Ba3Sr3Ir3Al2Ga (Cm)

This crystal was derived from BaSrIrGa (R3m) by replacing 66.7% of the Ga by Al in an ordered pattern.

PBEsol: plane-wave DFT, gave the structure
HSE06: hybrid DFT, relaxed for itself
PET-OMat-S: machine-learned potential, relaxed for itself

Computing times, on virtual CPUs of a shared AMD EPYC server
Method | k-points | One run
PBEsol | 5×5×4 | 2 min on 1 CPU
r2SCAN | 5×5×4 | 2 min on 1 CPU
HSE06 | 5×5×4 | 88 s on 8 CPUs
PET-OMat-S | n/a | under 1 s on 1 CPU
One run is the wall time to compute the 12-atom cell from scratch, at fixed geometry with those k-points, plus any analysis of its bands, orbitals and charges, which differs between methods.

HSE06 tends to make a metal's bands too wide and its moments too large, so a GGA is often nearer to measurement. The density of states is a broadened average over interpolated bands, and can be 20% or more from the value at the Fermi level itself.

The crystal is monoclinic (Cm). Its primitive cell in POSCAR format:
Ba3Sr3Ir3Al2Ga
1.0
6.4731 -3.7349 0
-6.4731 -3.7349 0
0 2.4899 -8.323
Ga Al Sr Ba Ir
1 2 3 3 3
Direct
0.7548 0.7548 0.2644
0.0879 0.4213 0.264
0.4213 0.0879 0.264
0.8359 0.5056 0.5076
0.1663 0.1663 0.5077
0.5056 0.8359 0.5076
0.9971 0.9971 0.9988
0.3357 0.6663 0.9985
0.6663 0.3357 0.9985
0.4166 0.4166 0.2589
0.7529 0.089 0.259
0.089 0.7529 0.259

Property | Method and value
Formation energy (eV/atom) | PBEsol gives −0.387, HSE06 gives −0.451, PET-OMat-S gives −0.428
Volume per atom (Å³) | PBEsol gives 33.54, HSE06 gives 35.14, PET-OMat-S gives 34.72
Bulk modulus (GPa) | PBEsol gives 24, PET-OMat-S gives 22
Density of states within 0.4 eV of E_F (states/eV per atom) | PBEsol gives 0.84, HSE06 gives 0.66
Shear modulus (GPa) | PBEsol gives 7, PET-OMat-S gives 8
Debye temperature from elasticity (K) | PBEsol gives 119, PET-OMat-S gives 126

It has no band gap in PBEsol. It has none in HSE06 either.

At 0 K, PBEsol finds no imaginary vibration at the zone centre.